Relaxed structures: Co4AgSe8

Films of Co4AgSe8 with (001) faces were cut to different thicknesses. Each has the bulk's composition, and bare surfaces. Indices refer to the conventional cell of the ordered crystal (F-43m). The in-plane lattice was held at the bulk's, and all atoms relaxed.

Co4AgSe8 (F-43m), relaxed in PBEsol:
{"group": "F-43m", "cell": {"a": 9.964}, "sites": [["Ag", "4a", 0, 0, 0], ["Co", "16e", 0.1222, 0.1222, 0.3778], ["Se", "16e", 0.1121, 0.1121, 0.6121], ["Se", "16e", 0.1426, 0.1426, 0.1426]]}

The (001) surface of Co4AgSe8 (F-43m), 5.0 Å film, relaxed in r2SCAN:
13
Lattice="7.1226 0 0 0 7.1226 0 0 0 15.8424" pbc="T T F"
Se 0 1.437 6.455
Se 0 5.686 6.455
Se 3.561 1.359 6.699
Se 3.561 5.764 6.699
Co 1.739 0 7.166
Co 5.383 0 7.166
Ag 3.561 3.561 7.921
Co 0 1.739 8.677
Co 0 5.383 8.677
Se 1.359 3.561 9.143
Se 5.764 3.561 9.143
Se 1.437 0 9.388
Se 5.686 0 9.388

The (001) surface of Co4AgSe8 (F-43m), 5.0 Å film, relaxed in PBEsol:
13
Lattice="7.0459 0 0 0 7.0459 0 0 0 15.8424" pbc="T T F"
Se 0 1.422 6.413
Se 0 5.624 6.413
Se 3.523 1.342 6.77
Se 3.523 5.704 6.77
Co 1.679 0 7.211
Co 5.367 0 7.211
Ag 3.523 3.523 7.921
Co 0 1.679 8.631
Co 0 5.367 8.631
Se 1.342 3.523 9.073
Se 5.704 3.523 9.073
Se 1.422 0 9.429
Se 5.624 0 9.429

The (001) surface of Co4AgSe8 (F-43m), 10.0 Å film, relaxed in r2SCAN:
26
Lattice="7.1226 0 0 0 7.1226 0 0 0 20.8246" pbc="T T F"
Se 3.561 1.393 6.388
Se 3.561 5.73 6.388
Se 0 1.56 6.804
Se 0 5.562 6.804
Co 1.76 0 6.952
Co 5.363 0 6.952
Ag 3.561 3.561 7.7
Se 1.595 0 9.179
Se 5.527 0 9.179
Co 0 1.728 9.19
Co 0 5.394 9.19
Se 1.542 3.561 9.286
Se 5.58 3.561 9.286
Se 0 2.019 11.538
Se 0 5.103 11.538
Se 3.561 1.966 11.646
Co 1.833 3.561 11.635
Co 5.29 3.561 11.635
Se 3.561 5.157 11.646
Ag 0 0 13.125
Co 3.561 1.801 13.872
Co 3.561 5.321 13.872
Se 2.001 3.561 14.02
Se 5.121 3.561 14.02
Se 2.168 0 14.437
Se 4.954 0 14.437

The (001) surface of Co4AgSe8 (F-43m), 10.0 Å film, relaxed in PBEsol:
26
Lattice="7.0459 0 0 0 7.0459 0 0 0 20.8246" pbc="T T F"
Se 3.523 1.384 6.521
Se 3.523 5.662 6.521
Se 0 1.535 6.838
Se 0 5.511 6.838
Co 1.749 0 7.068
Co 5.297 0 7.068
Ag 3.523 3.523 7.782
Co 0 1.682 9.196
Co 0 5.364 9.196
Se 1.603 0 9.288
Se 5.443 0 9.288
Se 1.503 3.523 9.298
Se 5.542 3.523 9.298
Se 3.523 1.92 11.537
Se 0 2.02 11.527
Se 0 5.026 11.527
Se 3.523 5.126 11.537
Co 1.841 3.523 11.628
Co 5.205 3.523 11.628
Ag 0 0 13.043
Co 3.523 1.774 13.756
Co 3.523 5.272 13.756
Se 1.988 3.523 13.987
Se 5.058 3.523 13.987
Se 2.139 0 14.304
Se 4.907 0 14.304

The (001) surface of Co4AgSe8 (F-43m), 14.9 Å film, relaxed in r2SCAN:
39
Lattice="7.1226 0 0 0 7.1226 0 0 0 25.8068" pbc="T T F"
Se 3.561 1.386 6.366
Se 3.561 5.737 6.366
Se 0 1.559 6.751
Se 0 5.564 6.751
Co 1.757 0 6.92
Co 5.366 0 6.92
Ag 3.561 3.561 7.675
Se 1.589 0 9.145
Se 5.534 0 9.145
Co 0 1.744 9.135
Co 0 5.379 9.135
Se 1.556 3.561 9.258
Se 5.566 3.561 9.258
Se 0 2.031 11.465
Se 0 5.092 11.465
Co 1.828 3.561 11.653
Co 5.294 3.561 11.653
Se 3.561 1.96 11.792
Se 3.561 5.162 11.792
Ag 0 0 12.903
Se 1.96 3.561 14.015
Se 5.162 3.561 14.015
Co 3.561 1.828 14.153
Co 3.561 5.294 14.153
Se 2.031 0 14.342
Se 5.092 0 14.342
Se 3.561 1.556 16.548
Se 3.561 5.566 16.548
Co 1.744 0 16.672
Co 5.379 0 16.672
Se 0 1.589 16.662
Se 0 5.534 16.662
Ag 3.561 3.561 18.132
Co 0 1.757 18.886
Co 0 5.366 18.886
Se 1.559 0 19.056
Se 5.564 0 19.056
Se 1.386 3.561 19.441
Se 5.737 3.561 19.441

The (001) surface of Co4AgSe8 (F-43m), 14.9 Å film, relaxed in PBEsol:
39
Lattice="7.0459 0 0 0 7.0459 0 0 0 25.8068" pbc="T T F"
Se 3.523 1.379 6.543
Se 3.523 5.667 6.543
Se 0 1.532 6.816
Se 0 5.513 6.816
Co 1.744 0 7.07
Co 5.302 0 7.07
Ag 3.523 3.523 7.799
Co 0 1.684 9.175
Co 0 5.362 9.175
Se 1.603 0 9.289
Se 5.443 0 9.289
Se 1.514 3.523 9.309
Se 5.532 3.523 9.309
Se 0 2.019 11.49
Se 0 5.027 11.49
Co 1.804 3.523 11.669
Co 5.242 3.523 11.669
Se 3.523 1.939 11.798
Se 3.523 5.107 11.798
Ag 0 0 12.903
Se 1.939 3.523 14.009
Se 5.107 3.523 14.009
Co 3.523 1.804 14.138
Co 3.523 5.242 14.138
Se 2.019 0 14.317
Se 5.027 0 14.317
Se 3.523 1.514 16.498
Se 0 1.603 16.518
Se 0 5.443 16.518
Se 3.523 5.532 16.498
Co 1.684 0 16.631
Co 5.362 0 16.631
Ag 3.523 3.523 18.008
Co 0 1.744 18.737
Co 0 5.302 18.737
Se 1.532 0 18.991
Se 5.513 0 18.991
Se 1.379 3.523 19.264
Se 5.667 3.523 19.264
